La5GaSe4 (I4/m)

The starting structure is a calculated one from the Alexandria database (agm006091122).

How was it computed?
We optimised the atoms and lattice with plane-wave r2SCAN in our DFT code, keeping the symmetry. We then ran the hybrid HSE06 (our DFT code) on the result. For comparison we relaxed it with PBEsol (our DFT code) and the machine-learned potential MACE-MPA-0.

Computing times, on virtual CPUs of a shared AMD EPYC server
Method | k-points | One run
r2SCAN (our DFT code) | 6×6×6 | 91 s on 1 CPU
r2SCAN (VASP) | 6×6×6 | not given
PBEsol (our DFT code) | 6×6×6 | 51 s on 1 CPU
r2SCAN+D4 (our DFT code) | 6×6×6 | 45 s on 1 CPU
HSE06 (our DFT code) | 6×6×6 | 50 s on 12 CPUs
HISS (our DFT code) | 6×6×6 | 59 s on 12 CPUs
MACE-MPA-0 | n/a | under 1 s on 1 CPU
One run is the wall time to compute the 10-atom cell from scratch, at fixed geometry with those k-points, plus any analysis of its bands, orbitals and charges, which differs between methods.

HSE06 tends to make a metal's bands too wide and its moments too large, so a GGA is often nearer to measurement. The density of states is a broadened average over interpolated bands, and can be 20% or more from the value at the Fermi level itself.

What does the calculation predict?
Property | Method and value
Formation energy (eV/atom) | r2SCAN gives −1.970, PBEsol gives −1.734, MACE-MPA-0 gives −1.736
Volume per atom (Å³) | r2SCAN gives 29.22, PBEsol gives 27.85, MACE-MPA-0 gives 29.02
Bulk modulus (GPa) | PBEsol gives 70, MACE-MPA-0 gives 63
Density of states at E_F (states/eV per atom) | r2SCAN gives 0.43, HSE06 gives 0.34, PBEsol gives 0.49
Shear modulus (GPa) | PBEsol gives 36, MACE-MPA-0 gives 32
Debye temperature from elasticity (K) | PBEsol gives 258, MACE-MPA-0 gives 247

It has no band gap in r2SCAN. It has none in HSE06 or HISS either.

What is known of its stability?
At 0 K, PBEsol finds no imaginary vibration at the zone centre.

Where are the atoms?
The crystal is tetragonal (I4/m). Its primitive cell in extended XYZ format, in Å:
10
Lattice="-4.8787 4.8787 3.069 4.8787 -4.8787 3.069 4.8787 4.8787 -3.069" pbc="T T T"
Ga 0 0 3.069
Se 6.816 0.972 0
Se -1.937 3.907 3.069
Se 0.972 2.942 0
Se 3.907 1.937 3.069
La 0 0 0
La 3.913 1.983 0
La 0.966 2.895 3.069
La 1.983 5.845 0
La 2.895 -0.966 3.069